Relaxed structures: K2SCl6

In K2SCl6, a fraction x of the Cl atoms was replaced by Br. Every composition used one cell of 9 atoms with 6 of these sites, and the atoms and the lattice relaxed.

K2SCl6 (Fm-3m), relaxed in WC (GPAW):
{"group": "Fm-3m", "cell": {"a": 9.634}, "sites": [["Cl", "24e", 0, 0, 0.2399], ["K", "8c", 0.25, 0.25, 0.25], ["S", "4a", 0, 0, 0]]}

K2SCl6 (Fm-3m), relaxed in MS0 (VASP):
{"group": "Fm-3m", "cell": {"a": 9.805}, "sites": [["Cl", "24e", 0, 0, 0.2372], ["K", "8c", 0.25, 0.25, 0.25], ["S", "4a", 0, 0, 0]]}

K2SCl6 (Fm-3m), relaxed in PBEsol+D3(BJ) (SIESTA):
{"group": "Fm-3m", "cell": {"a": 9.425}, "sites": [["Cl", "24e", 0, 0, 0.2459], ["K", "8c", 0.25, 0.25, 0.25], ["S", "4a", 0, 0, 0]]}

K2SBrCl5 (I4mm), relaxed in PBEsol (VASP):
{"group": "I4mm", "cell": {"a": 6.895, "c": 9.757}, "sites": [["Br", "2a", 0, 0, 0.7496], ["Cl", "2a", 0, 0, 0.2399], ["Cl", "8c", 0.2367, 0.2367, 0.0017], ["K", "4b", 0, 0.5, 0.2512], ["S", "2a", 0, 0, 0.0015]]}

K2SBrCl5 (I4mm), relaxed in r2SCAN (VASP):
{"group": "I4mm", "cell": {"a": 6.948, "c": 9.874}, "sites": [["Br", "2a", 0, 0, 0.7514], ["Cl", "2a", 0, 0, 0.2393], ["Cl", "8c", 0.2364, 0.2364, 0.0014], ["K", "4b", 0, 0.5, 0.2511], ["S", "2a", 0, 0, 0.0014]]}

K2SBrCl5 (I4mm), relaxed in WC (GPAW):
{"group": "I4mm", "cell": {"a": 6.892, "c": 9.746}, "sites": [["Br", "2a", 0, 0, 0.2511], ["Cl", "2a", 0, 0, 0.7595], ["Cl", "8c", 0.2373, 0.2373, 0.9983], ["K", "4b", 0, 0.5, 0.2489], ["S", "2a", 0, 0, 0.9985]]}

K2SBrCl5 (I4mm), relaxed in MS0 (VASP):
{"group": "I4mm", "cell": {"a": 7.004, "c": 9.941}, "sites": [["Br", "2a", 0, 0, 0.7534], ["Cl", "2a", 0, 0, 0.2392], ["Cl", "8c", 0.2348, 0.2348, 0.0011], ["K", "4b", 0, 0.5, 0.2511], ["S", "2a", 0, 0, 0.0009]]}

K2SBrCl5 (I4mm), relaxed in PBEsol+D3(BJ) (SIESTA):
{"group": "I4mm", "cell": {"a": 6.728, "c": 9.553}, "sites": [["Br", "2a", 0, 0, 0.745], ["Cl", "2a", 0, 0, 0.247], ["Cl", "8c", 0.2437, 0.2437, 0.001], ["K", "4b", 0, 0.5, 0.2512], ["S", "2a", 0, 0, 0.0016]]}

K2SBr3Cl3 (Fmm2), relaxed in PBEsol (VASP):
{"group": "Fmm2", "cell": {"a": 9.874, "b": 9.972, "c": 9.977}, "sites": [["Br", "4a", 0, 0, 0.2451], ["Br", "8c", 0, 0.2485, 0.9987], ["Cl", "4a", 0, 0, 0.765], ["Cl", "8d", 0.2338, 0, 0.9978], ["K", "8b", 0.25, 0.25, 0.2494], ["S", "4a", 0, 0, 0.9982]]}

K2SBr3Cl3 (Fmm2), relaxed in WC (GPAW):
{"group": "Fmm2", "cell": {"a": 9.882, "b": 9.964, "c": 9.978}, "sites": [["Br", "4a", 0, 0, 0.2455], ["Br", "8c", 0, 0.2492, 0.9986], ["Cl", "4a", 0, 0, 0.7646], ["Cl", "8d", 0.2341, 0, 0.9977], ["K", "8b", 0.25, 0.25, 0.2495], ["S", "4a", 0, 0, 0.9982]]}

K2SBr3Cl3 (Fmm2), relaxed in MS0 (VASP):
{"group": "Fmm2", "cell": {"a": 10.031, "b": 10.185, "c": 10.169}, "sites": [["Br", "4a", 0, 0, 0.7587], ["Br", "8c", 0, 0.2456, 0.001], ["Cl", "4a", 0, 0, 0.234], ["Cl", "8d", 0.2317, 0, 0.0018], ["K", "8b", 0.25, 0.25, 0.2503], ["S", "4a", 0, 0, 0.0013]]}

K2SBr3Cl3 (Fmm2), relaxed in PBEsol+D3(BJ) (SIESTA):
{"group": "Fmm2", "cell": {"a": 9.606, "b": 9.768, "c": 9.758}, "sites": [["Br", "4a", 0, 0, 0.7502], ["Br", "8c", 0, 0.2461, 0.5004], ["Cl", "4a", 0, 0, 0.2425], ["Cl", "8d", 0.2414, 0, 0.0018], ["K", "8b", 0.25, 0.25, 0.2505], ["S", "4a", 0, 0, 0.002]]}

K2SBr5Cl (I4mm), unstable to distortion according to a learned potential, relaxed in PBEsol (VASP):
{"group": "I4mm", "cell": {"a": 7.166, "c": 10.059}, "sites": [["Br", "2a", 0, 0, 0.7568], ["Br", "8c", 0.2447, 0.2447, 0.0017], ["Cl", "2a", 0, 0, 0.2328], ["K", "4b", 0, 0.5, 0.2508], ["S", "2a", 0, 0, 0.0018]]}

K2SBr5Cl (I4mm), unstable to distortion according to a learned potential, relaxed in r2SCAN (VASP):
{"group": "I4mm", "cell": {"a": 7.274, "c": 10.164}, "sites": [["Br", "2a", 0, 0, 0.758], ["Br", "8c", 0.2429, 0.2429, 0.0016], ["Cl", "2a", 0, 0, 0.2324], ["K", "4b", 0, 0.5, 0.2506], ["S", "2a", 0, 0, 0.0018]]}

K2SBr5Cl (I4mm), unstable to distortion according to a learned potential, relaxed in WC (GPAW):
{"group": "I4mm", "cell": {"a": 7.169, "c": 10.073}, "sites": [["Br", "2a", 0, 0, 0.7566], ["Br", "8c", 0.2452, 0.2452, 0.0018], ["Cl", "2a", 0, 0, 0.233], ["K", "4b", 0, 0.5, 0.2508], ["S", "2a", 0, 0, 0.0018]]}

K2SBr5Cl (I4mm), unstable to distortion according to a learned potential, relaxed in MS0 (VASP):
{"group": "I4mm", "cell": {"a": 7.322, "c": 10.252}, "sites": [["Br", "2a", 0, 0, 0.7606], ["Br", "8c", 0.2417, 0.2417, 0.0014], ["Cl", "2a", 0, 0, 0.2316], ["K", "4b", 0, 0.5, 0.2505], ["S", "2a", 0, 0, 0.0013]]}

K2SBr5Cl (I4mm), unstable to distortion according to a learned potential, relaxed in PBEsol+D3(BJ) (SIESTA):
{"group": "I4mm", "cell": {"a": 7.013, "c": 9.803}, "sites": [["Br", "2a", 0, 0, 0.7514], ["Br", "8c", 0.2497, 0.2497, 0.501], ["Cl", "2a", 0, 0, 0.2412], ["K", "4b", 0, 0.5, 0.2505], ["S", "2a", 0, 0, 0.0021]]}

K2SBr6 (Fm-3m), relaxed in PBEsol (VASP):
{"group": "Fm-3m", "cell": {"a": 10.183}, "sites": [["Br", "24e", 0, 0, 0.2436], ["K", "8c", 0.25, 0.25, 0.25], ["S", "4a", 0, 0, 0]]}

K2SBr6 (Fm-3m), relaxed in r2SCAN (VASP):
{"group": "Fm-3m", "cell": {"a": 10.331}, "sites": [["Br", "24e", 0, 0, 0.242], ["K", "8c", 0.25, 0.25, 0.25], ["S", "4a", 0, 0, 0]]}

K2SBr6 (Fm-3m), relaxed in WC (GPAW):
{"group": "Fm-3m", "cell": {"a": 10.191}, "sites": [["Br", "24e", 0, 0, 0.244], ["K", "8c", 0.25, 0.25, 0.25], ["S", "4a", 0, 0, 0]]}

K2SBr6 (Fm-3m), relaxed in MS0 (VASP):
{"group": "Fm-3m", "cell": {"a": 10.408}, "sites": [["Br", "24e", 0, 0, 0.2405], ["K", "8c", 0.25, 0.25, 0.25], ["S", "4a", 0, 0, 0]]}

K2SBr6 (Fm-3m), relaxed in PBEsol+D3(BJ) (SIESTA):
{"group": "Fm-3m", "cell": {"a": 9.958}, "sites": [["Br", "24e", 0, 0, 0.2494], ["K", "8c", 0.25, 0.25, 0.25], ["S", "4a", 0, 0, 0]]}
